Crystal record: CoGeH3 (Cmcm)

This crystal was derived from CoSnH3 (Cmcm; itself made from ZrCoH3 by substitution) by replacing Sn by Ge.

How was it computed?
rev-vdW-DF2: plane-wave DFT (VASP), gave the structure

Computing times, on virtual CPUs of a shared server
Method | k-points | One run
rev-vdW-DF2 (VASP) | 11×11×7 | 2.7 min on 8 CPUs
One run is the wall time to compute the 10-atom cell from scratch, at fixed geometry with those k-points, plus any analysis of its bands, orbitals and charges, which differs between methods.

A machine-learned potential finds that this structure, once disturbed, distorts and gains at least 107 meV per atom. The density of states is a broadened average over interpolated bands, and can be 20% or more from the value at the Fermi level itself. The properties listed below are for a state with no moment on Co.

What does the calculation predict?
Method | Formation energy (eV/atom) | Volume per atom (Å³) | Density of states at E_F (states/eV per atom)
rev-vdW-DF2 | 0.231 | 8.98 | 0.42

It has no band gap in rev-vdW-DF2, and the states at the Fermi level are mainly Co d. Local-orbital LDA in the program CP2K disagrees on the volume per atom, giving 8.02 Å³.

What is known of its stability?
In rev-vdW-DF2 it is unstable against its elements.

Where are the atoms?
Orthorhombic, Cmcm (No. 63), with a = 3.146 Å, b = 12.824 Å, c = 4.451 Å
H 4c (0, 0.5861, 1/4), 8f (0, 0.1899, 0.151)
Co 4c (0, 0.0669, 1/4)
Ge 4c (0, 0.4122, 1/4)